Relaxed structures: WMo3S2Se6

In WMo3S2Se6, one Mo atom in 6 (site 2 of 3) was replaced by V or Fe. All runs used one cell of 24 atoms, in which the atoms and the lattice relaxed.

WMo3S2Se6 (Pmm2), relaxed in r2SCAN+rVV10:
{"group": "Pmm2", "cell": {"a": 3.269, "b": 12.986, "c": 5.663}, "sites": [["Mo", "1b", 0, 0.5, 0.1661], ["Mo", "1c", 0.5, 0, 0.3388], ["Mo", "1d", 0.5, 0.5, 0.6667], ["S", "2h", 0.5, 0.1183, 0.6681], ["Se", "2g", 0, 0.1281, 0.166], ["Se", "2g", 0, 0.3713, 0.8327], ["Se", "2h", 0.5, 0.3716, 0.3334], ["W", "1a", 0, 0, 0.8281]]}

WMo3S2Se6 (Pmm2), relaxed in rVV10:
{"group": "Pmm2", "cell": {"a": 3.317, "b": 13.003, "c": 5.747}, "sites": [["Mo", "1a", 0, 0, 0.3391], ["Mo", "1b", 0, 0.5, 0.6669], ["Mo", "1d", 0.5, 0.5, 0.1661], ["S", "2g", 0, 0.1197, 0.6681], ["Se", "2g", 0, 0.3694, 0.3336], ["Se", "2h", 0.5, 0.1301, 0.1659], ["Se", "2h", 0.5, 0.3691, 0.8327], ["W", "1c", 0.5, 0, 0.8276]]}

V substituting for Mo (site 2 of 3) in WMo3S2Se6 (Pmm2), 1 in 6, relaxed in r2SCAN+rVV10:
{"group": "Amm2", "cell": {"a": 12.772, "b": 6.557, "c": 11.361}, "sites": [["Mo", "2a", 0, 0, 0.08], ["Mo", "2b", 0.5, 0, 0.4164], ["Mo", "2b", 0.5, 0, 0.9164], ["Mo", "4e", 0.5, 0.25, 0.1667], ["S", "4c", 0.1173, 0, 0.4193], ["S", "4c", 0.1193, 0, 0.9161], ["Se", "4c", 0.3698, 0, 0.0831], ["Se", "4c", 0.3699, 0, 0.583], ["Se", "8f", 0.1264, 0.2454, 0.6658], ["Se", "8f", 0.3695, 0.2499, 0.3333], ["V", "2a", 0, 0, 0.5798], ["W", "4d", 0, 0.2495, 0.3371]]}

V substituting for Mo (site 2 of 3) in WMo3S2Se6 (Pmm2), 1 in 6, relaxed in rVV10:
{"group": "Amm2", "cell": {"a": 12.827, "b": 6.654, "c": 11.528}, "sites": [["Mo", "2a", 0, 0, 0.0805], ["Mo", "2b", 0.5, 0, 0.4157], ["Mo", "2b", 0.5, 0, 0.9158], ["Mo", "4e", 0.5, 0.25, 0.1661], ["S", "4c", 0.1184, 0, 0.4199], ["S", "4c", 0.1204, 0, 0.9167], ["Se", "4c", 0.368, 0, 0.0825], ["Se", "4c", 0.3681, 0, 0.5823], ["Se", "8f", 0.1281, 0.2455, 0.6665], ["Se", "8f", 0.3677, 0.2499, 0.3328], ["V", "2a", 0, 0, 0.5803], ["W", "4d", 0, 0.2495, 0.3379]]}

Fe substituting for Mo (site 2 of 3) in WMo3S2Se6 (Pmm2), 1 in 6, spin-polarized, relaxed in r2SCAN+rVV10:
{"group": "Amm2", "cell": {"a": 12.899, "b": 6.528, "c": 11.382}, "sites": [["Fe", "2a", 0, 0, 0.5764], ["Mo", "2a", 0, 0, 0.081], ["Mo", "2b", 0.5, 0, 0.4158], ["Mo", "2b", 0.5, 0, 0.916], ["Mo", "4e", 0.5, 0.25, 0.1662], ["S", "4c", 0.1178, 0, 0.4169], ["S", "4c", 0.1194, 0, 0.9188], ["Se", "4c", 0.3707, 0, 0.0825], ["Se", "4c", 0.371, 0, 0.5822], ["Se", "8f", 0.1246, 0.2432, 0.667], ["Se", "8f", 0.3706, 0.2499, 0.8326], ["W", "4d", 0, 0.2491, 0.8396]]}

Fe substituting for Mo (site 2 of 3) in WMo3S2Se6 (Pmm2), 1 in 6, spin-polarized, relaxed in rVV10:
{"group": "Amm2", "cell": {"a": 12.901, "b": 6.632, "c": 11.538}, "sites": [["Fe", "2a", 0, 0, 0.5736], ["Mo", "2a", 0, 0, 0.0797], ["Mo", "2b", 0.5, 0, 0.4161], ["Mo", "2b", 0.5, 0, 0.9163], ["Mo", "4e", 0.5, 0.2499, 0.1665], ["S", "4c", 0.1184, 0, 0.4186], ["S", "4c", 0.1215, 0, 0.9183], ["Se", "4c", 0.3684, 0, 0.0829], ["Se", "4c", 0.3687, 0, 0.5826], ["Se", "8f", 0.1257, 0.2421, 0.6662], ["Se", "8f", 0.3681, 0.25, 0.833], ["W", "4d", 0, 0.2489, 0.84]]}
